Mo2IrGe2 (P4/mbm)

Mo2IrGe2 was derived from Ti2IrGe2 (P4/mbm) by replacing Ti by Mo.

Method
We optimised the atoms and lattice with plane-wave r2SCAN in VASP, keeping the symmetry. For comparison we relaxed it with PBEsol (VASP) and the machine-learned potential MACE-MPA-0.

Computing times, on virtual CPUs of a shared AMD EPYC server
Method | k-points | One run
r2SCAN (VASP) | 5×5×9 | not given
r2SCAN (GPAW) | 5×5×9 | 79 s on 8 CPUs
PBEsol (VASP) | 5×5×9 | not given
MS0 (VASP) | 5×5×9 | not given
MACE-MPA-0 | n/a | under 1 s on 1 CPU
PBEsol+DMFT (w2dynamics) | 10×6×6 | not given
One run is the wall time to compute the 10-atom cell from scratch, at fixed geometry with those k-points, plus any analysis of its bands, orbitals and charges, which differs between methods. DMFT's k-points and times are for primitive cells, which can have fewer atoms, and one run covers its bands and all the iterations of its loop.

A machine-learned potential finds that this structure, once disturbed, distorts and gains at least 11 meV per atom. The density of states is a broadened average over interpolated bands, and can be 20% or more from the value at the Fermi level itself.

Properties
Property | Method and value
Formation energy (eV/atom) | r2SCAN gives 0.062, PBEsol gives 0.019, MACE-MPA-0 gives 0.054
Volume per atom (Å³) | r2SCAN gives 15.19, PBEsol gives 14.96, MACE-MPA-0 gives 15.21
Bulk modulus (GPa) | MACE-MPA-0 gives 214
Density of states at E_F (states/eV per atom) | r2SCAN gives 0.91, PBEsol gives 0.95

It has no band gap in r2SCAN, and the states at the Fermi level are mainly Mo d. Dynamical mean-field theory (PBEsol+DMFT in w2dynamics; U = 3.2 eV and J = 0.53 eV on Mo d) describes the paramagnet at 600 K. Such results depend on U and J. The paramagnet is a Fermi liquid. It has a mass enhancement of 1.2 and no large unscreened d moment.

Stability
At 0 K, MACE-MPA-0 finds it unstable, with imaginary vibration at the zone centre (down to 47i cm⁻¹). In r2SCAN it is unstable against its elements.

Structure
The crystal is tetragonal, P4/mbm (No. 127), with a = 6.203 Å, c = 3.948 Å. Its sites are Mo 4g (0.330, 0.170, 0); Ge 4h (0.137, 0.363, 1/2); Ir 2b (0, 0, 1/2).